Relaxed structures: ScTaGe4

Films of ScTaGe4 with (110) faces were cut to different thicknesses. Each has the bulk's composition, and bare surfaces. Indices refer to the conventional cell of the ordered crystal (F222). The in-plane lattice was held at the bulk's, and all atoms relaxed.

ScTaGe4 (F222), relaxed in PBEsol (GPAW):
{"group": "F222", "cell": {"a": 5.101, "b": 8.701, "c": 8.944}, "sites": [["Ge", "8f", 0, 0.1658, 0], ["Ge", "8i", 0.25, 0.0888, 0.25], ["Sc", "4d", 0.25, 0.25, 0.75], ["Ta", "4b", 0, 0, 0.5]]}

The (110) surface of ScTaGe4 (F222), 4.4 Å film, relaxed in PBEsol (GPAW):
12
Lattice="8.944 0 0 0 5.0427 0 0 0 16.6513" pbc="T T F"
Ge 7.291 1.93 6.877
Ge 8.714 4.448 6.978
Sc 5.826 4.45 7.317
Ge 3.2 0.654 7.384
Ge 3.2 3.203 7.386
Ta 0.836 1.927 7.89
Ta 5.308 1.929 8.762
Ge 7.673 0.654 9.266
Ge 7.672 3.202 9.268
Sc 1.354 4.449 9.335
Ge 4.242 4.451 9.674
Ge 2.819 1.927 9.775

The (110) surface of ScTaGe4 (F222), 6.6 Å film, relaxed in PBEsol (GPAW):
18
Lattice="8.944 0 0 0 5.0427 0 0 0 18.8488" pbc="T T F"
Ge 4.573 2.606 6.338
Ge 1.988 0.184 6.362
Ge 6.319 1.332 7.725
Ge 4.314 4.806 7.71
Ge 0.399 3.762 7.845
Ge 2.432 2.304 7.866
Sc 6.817 3.82 8.243
Ta 8.879 1.222 8.277
Sc 2.374 0.05 9.424
Ta 4.445 2.571 9.424
Sc 6.817 1.321 10.606
Ta 8.879 3.92 10.571
Ge 0.399 1.379 11.004
Ge 2.432 2.838 10.983
Ge 4.314 0.336 11.139
Ge 6.319 3.809 11.124
Ge 4.573 2.536 12.511
Ge 1.988 4.957 12.487

The (110) surface of ScTaGe4 (F222), 8.8 Å film, relaxed in PBEsol (GPAW):
24
Lattice="8.944 0 0 0 5.0427 0 0 0 21.0463" pbc="T T F"
Ge 4.836 2.23 6.455
Ge 0.788 3.945 6.63
Sc 6.95 3.79 7.146
Ta 0.156 1.338 7.535
Ge 2.626 2.205 7.615
Ge 4.549 4.905 7.729
Ge 6.638 1.294 8.352
Ge 8.903 3.7 8.958
Sc 2.329 5.03 9.288
Ta 4.572 2.616 9.403
Ge 0.105 1.253 10.23
Ge 6.74 3.876 10.227
Ge 4.577 0.132 10.817
Ge 2.268 2.551 10.819
Ta 0.1 3.811 11.643
Sc 6.801 1.398 11.758
Ge 4.431 2.727 12.089
Ge 2.166 0.091 12.694
Ge 0.077 1.523 13.317
Ge 7.098 4.222 13.432
Ta 4.628 0.047 13.512
Sc 2.478 2.637 13.901
Ge 5.26 2.482 14.416
Ge 0.364 4.198 14.591
